Relaxed structures: Cs2K2Mg4SbAs3

In Cs2K2Mg4SbAs3, every As atom was replaced by P or Bi. Each began in the structure of Cs2K2Mg4SbAs3, and the atoms and the lattice relaxed within its symmetry.

Cs2K2Mg4SbAs3 (I4mm), relaxed in LDA (VASP):
{"group": "I4mm", "cell": {"a": 6.491, "c": 16.377}, "sites": [["As", "2a", 0, 0, 0.405], ["As", "4b", 0, 0.5, 0.2265], ["Cs", "4b", 0, 0.5, 0.0047], ["K", "2a", 0, 0, 0.1494], ["K", "2a", 0, 0, 0.6538], ["Mg", "8c", 0.244, 0.244, 0.3156], ["Sb", "2a", 0, 0, 0.9141]]}

Cs2K2Mg4SbAs3 (I4mm), relaxed in r2SCANh (VASP):
{"group": "I4mm", "cell": {"a": 6.591, "c": 17.011}, "sites": [["As", "2a", 0, 0, 0.3991], ["As", "4b", 0, 0.5, 0.2293], ["Cs", "4b", 0, 0.5, 0.0044], ["K", "2a", 0, 0, 0.1526], ["K", "2a", 0, 0, 0.6584], ["Mg", "8c", 0.2437, 0.2437, 0.3151], ["Sb", "2a", 0, 0, 0.9094]]}

Cs2K2Mg4SbP3 (I4mm), relaxed in PBEsol (our DFT code):
{"group": "I4mm", "cell": {"a": 6.457, "c": 16.481}, "sites": [["Cs", "4b", 0, 0.5, 0.0048], ["K", "2a", 0, 0, 0.1506], ["K", "2a", 0, 0, 0.6573], ["Mg", "8c", 0.2419, 0.2419, 0.3145], ["P", "2a", 0, 0, 0.3982], ["P", "4b", 0, 0.5, 0.2303], ["Sb", "2a", 0, 0, 0.9132]]}

Cs2K2Mg4SbP3 (I4mm), relaxed in r2SCAN (our DFT code):
{"group": "I4mm", "cell": {"a": 6.495, "c": 16.795}, "sites": [["Cs", "4b", 0, 0.5, 0.006], ["K", "2a", 0, 0, 0.1519], ["K", "2a", 0, 0, 0.6591], ["Mg", "8c", 0.2418, 0.2418, 0.3141], ["P", "2a", 0, 0, 0.3945], ["P", "4b", 0, 0.5, 0.2317], ["Sb", "2a", 0, 0, 0.9102]]}

Cs2K2Mg4SbP3 (I4mm), relaxed in LDA (VASP):
{"group": "I4mm", "cell": {"a": 6.384, "c": 16.145}, "sites": [["Cs", "4b", 0, 0.5, 0.0066], ["K", "2a", 0, 0, 0.1489], ["K", "2a", 0, 0, 0.6547], ["Mg", "8c", 0.2419, 0.2419, 0.3144], ["P", "2a", 0, 0, 0.3999], ["P", "4b", 0, 0.5, 0.2293], ["Sb", "2a", 0, 0, 0.9144]]}

Cs2K2Mg4SbP3 (I4mm), relaxed in r2SCANh (VASP):
{"group": "I4mm", "cell": {"a": 6.482, "c": 16.792}, "sites": [["Cs", "4b", 0, 0.5, 0.0059], ["K", "2a", 0, 0, 0.1521], ["K", "2a", 0, 0, 0.6596], ["Mg", "8c", 0.2416, 0.2416, 0.314], ["P", "2a", 0, 0, 0.394], ["P", "4b", 0, 0.5, 0.2319], ["Sb", "2a", 0, 0, 0.9099]]}

Cs2K2Mg4Bi3Sb (I4mm), relaxed in HSE06 (our DFT code):
{"group": "I4mm", "cell": {"a": 6.982, "c": 17.997}, "sites": [["Bi", "2a", 0, 0, 0.4107], ["Bi", "4b", 0, 0.5, 0.2222], ["Cs", "4b", 0, 0.5, 0.4979], ["K", "2a", 0, 0, 0.1589], ["K", "2a", 0, 0, 0.6577], ["Mg", "8c", 0.2482, 0.2482, 0.8183], ["Sb", "2a", 0, 0, 0.9069]]}

Cs2K2Mg4Bi3Sb (I4mm), relaxed in PBEsol (our DFT code):
{"group": "I4mm", "cell": {"a": 6.936, "c": 17.599}, "sites": [["Bi", "2a", 0, 0, 0.4144], ["Bi", "4b", 0, 0.5, 0.2205], ["Cs", "4b", 0, 0.5, 0.4978], ["K", "2a", 0, 0, 0.1553], ["K", "2a", 0, 0, 0.6545], ["Mg", "8c", 0.2481, 0.2481, 0.819], ["Sb", "2a", 0, 0, 0.9107]]}

Cs2K2Mg4Bi3Sb (I4mm), relaxed in r2SCAN (our DFT code):
{"group": "I4mm", "cell": {"a": 6.986, "c": 17.948}, "sites": [["Bi", "2a", 0, 0, 0.4109], ["Bi", "4b", 0, 0.5, 0.2221], ["Cs", "4b", 0, 0.5, 0.499], ["K", "2a", 0, 0, 0.1575], ["K", "2a", 0, 0, 0.6566], ["Mg", "8c", 0.2483, 0.2483, 0.8183], ["Sb", "2a", 0, 0, 0.9069]]}

Cs2K2Mg4Bi3Sb (I4mm), relaxed in r2SCANh (VASP):
{"group": "I4mm", "cell": {"a": 6.969, "c": 17.923}, "sites": [["Bi", "2a", 0, 0, 0.4104], ["Bi", "4b", 0, 0.5, 0.2224], ["Cs", "4b", 0, 0.5, 0.4991], ["K", "2a", 0, 0, 0.1576], ["K", "2a", 0, 0, 0.6567], ["Mg", "8c", 0.2484, 0.2484, 0.8182], ["Sb", "2a", 0, 0, 0.9068]]}

Cs2K2Mg4Bi3Sb (I4mm), relaxed in LDA (SIESTA):
{"group": "I4mm", "cell": {"a": 6.844, "c": 17.248}, "sites": [["Bi", "2a", 0, 0, 0.4175], ["Bi", "4b", 0, 0.5, 0.2184], ["Cs", "4b", 0, 0.5, 0.4988], ["K", "2a", 0, 0, 0.1524], ["K", "2a", 0, 0, 0.6523], ["Mg", "8c", 0.2483, 0.2483, 0.8192], ["Sb", "2a", 0, 0, 0.9139]]}

Cs2K2Mg4SbP3 (I4mm), held on the lattice of Cs2K2Mg4SbAs3, relaxed in HSE06 (our DFT code):
{"group": "I4mm", "cell": {"a": 6.607, "c": 17.082}, "sites": [["Cs", "4b", 0, 0.5, 0.0012], ["K", "2a", 0, 0, 0.156], ["K", "2a", 0, 0, 0.6656], ["Mg", "8c", 0.2411, 0.2411, 0.3141], ["P", "2a", 0, 0, 0.3912], ["P", "4b", 0, 0.5, 0.234], ["Sb", "2a", 0, 0, 0.908]]}

Cs2K2Mg4SbP3 (I4mm), held on the lattice of Cs2K2Mg4SbAs3, relaxed in PBEsol (our DFT code):
{"group": "I4mm", "cell": {"a": 6.566, "c": 16.72}, "sites": [["Cs", "4b", 0, 0.5, 0.0019], ["K", "2a", 0, 0, 0.1531], ["K", "2a", 0, 0, 0.6619], ["Mg", "8c", 0.2414, 0.2414, 0.3144], ["P", "2a", 0, 0, 0.3949], ["P", "4b", 0, 0.5, 0.2325], ["Sb", "2a", 0, 0, 0.911]]}

Cs2K2Mg4SbP3 (I4mm), held on the lattice of Cs2K2Mg4SbAs3, relaxed in r2SCAN (our DFT code):
{"group": "I4mm", "cell": {"a": 6.605, "c": 17.021}, "sites": [["Cs", "4b", 0, 0.5, 0.0032], ["K", "2a", 0, 0, 0.1547], ["K", "2a", 0, 0, 0.6637], ["Mg", "8c", 0.2413, 0.2413, 0.314], ["P", "2a", 0, 0, 0.3913], ["P", "4b", 0, 0.5, 0.2337], ["Sb", "2a", 0, 0, 0.908]]}

Cs2K2Mg4SbP3 (I4mm), held on the lattice of Cs2K2Mg4SbAs3, relaxed in r2SCANh (VASP):
{"group": "I4mm", "cell": {"a": 6.591, "c": 17.021}, "sites": [["Cs", "4b", 0, 0.5, 0.0031], ["K", "2a", 0, 0, 0.155], ["K", "2a", 0, 0, 0.6641], ["Mg", "8c", 0.2411, 0.2411, 0.3139], ["P", "2a", 0, 0, 0.3909], ["P", "4b", 0, 0.5, 0.234], ["Sb", "2a", 0, 0, 0.9077]]}

Cs2K2Mg4SbP3 (I4mm), held on the lattice of Cs2K2Mg4SbAs3, relaxed in LDA (SIESTA):
{"group": "I4mm", "cell": {"a": 6.496, "c": 16.389}, "sites": [["Cs", "4b", 0, 0.5, 0.0037], ["K", "2a", 0, 0, 0.152], ["K", "2a", 0, 0, 0.659], ["Mg", "8c", 0.242, 0.242, 0.3144], ["P", "2a", 0, 0, 0.3986], ["P", "4b", 0, 0.5, 0.2296], ["Sb", "2a", 0, 0, 0.9135]]}
